Relaxed structures: Li2NbBiO6

Films of Li2NbBiO6 with (11-20) faces were cut to different thicknesses. Each has the bulk's composition, and bare surfaces. Indices refer to the conventional cell of the ordered crystal (R-3). The in-plane lattice was held at the bulk's, and all atoms relaxed.

The (11-20) surface of Li2NbBiO6 (R-3), 5.2 Å film, relaxed in PBEsol (VASP):
20
Lattice="7.679 0 0 -0.6078 5.6078 0 0 0 17.5363" pbc="T T F"
O 6.691 1.514 6.407
O 3.382 4.582 6.6
Li 2.228 0.137 6.994
Li 5.365 0.247 7.186
O 1.545 2.276 7.211
Nb 7.327 2.586 7.652
O 0.13 4.59 7.766
Bi 3.409 3.095 7.904
O 3.65 1.033 8.134
O 5.51 3.006 8.343
O 5.096 5.406 9.194
O -0.115 1.771 9.403
Bi -0.481 5.316 9.632
O 2.797 3.822 9.77
Nb 3.887 0.217 9.885
O 1.991 0.528 10.325
Li 5.849 2.557 10.35
Li 1.307 2.667 10.542
O 7.225 3.83 10.936
O 4.524 1.29 11.129

The (11-20) surface of Li2NbBiO6 (R-3), 7.8 Å film, relaxed in PBEsol (VASP):
30
Lattice="7.679 0 0 -0.6078 5.6078 0 0 0 20.1416" pbc="T T F"
O 3.733 4.51 6.508
O 6.931 1.147 6.688
O 1.469 3.007 6.807
Li 1.712 5.05 7.289
Li 5.345 5.234 7.37
Nb -0.227 2.582 7.583
Bi 3.512 2.843 7.56
O 5.566 3.083 8.078
O 3.199 0.921 8.339
O 0.016 4.627 8.348
O 0.345 1.915 9.229
O 2.888 3.862 9.262
O 5.664 0.142 9.358
Li 5.724 2.354 9.934
Bi 0 0 10.071
Nb 3.839 0 10.071
Li 1.347 3.254 10.207
O 1.407 5.466 10.784
O 4.183 1.746 10.88
O 6.726 3.693 10.913
O 7.055 0.981 11.793
O 3.872 4.687 11.802
O 1.505 2.525 12.064
Bi 3.559 2.765 12.581
Nb 7.298 3.026 12.558
Li 1.726 0.374 12.771
Li 5.359 0.557 12.853
O 5.602 2.601 13.334
O 0.14 4.461 13.453
O 3.338 1.098 13.633

The (11-20) surface of Li2NbBiO6 (R-3), 10.4 Å film, relaxed in PBEsol (VASP):
40
Lattice="7.679 0 0 -0.6078 5.6078 0 0 0 22.7468" pbc="T T F"
O 6.756 1.516 6.51
O 3.789 4.601 6.562
O 1.546 2.981 6.912
Li 5.366 5.507 7.239
Li 1.778 5.116 7.299
Nb -0.208 2.681 7.634
Bi 3.602 2.942 7.628
O -0.109 4.739 8.094
O 5.564 3.095 8.338
O 3.207 1.042 8.4
O 0.293 1.823 9.214
O 5.638 0.205 9.346
O 2.782 3.921 9.304
Bi 7.03 5.453 9.98
Nb 3.826 0.016 10.107
Li 5.752 2.276 10.077
Li 1.953 2.295 10.181
O 1.933 0.14 10.687
O 4.1 1.79 11.023
O 6.738 3.655 11.031
O 7.114 1.014 11.724
O 3.868 4.757 11.716
O 1.603 2.664 12.06
Li 1.583 0.509 12.566
Nb -0.291 2.788 12.64
Li 5.462 0.528 12.67
Bi 3.576 2.959 12.767
O 5.576 2.599 13.4
O 0.146 4.491 13.443
O 3.242 0.98 13.533
O 0.329 1.762 14.346
O 5.043 5.316 14.408
O 3.037 3.673 14.653
Nb 3.744 0.123 15.113
Bi 7.005 5.47 15.119
Li 1.149 3.296 15.448
Li 5.241 2.905 15.508
O 1.382 5.431 15.835
O 4.459 1.288 16.237
O 6.818 3.811 16.185
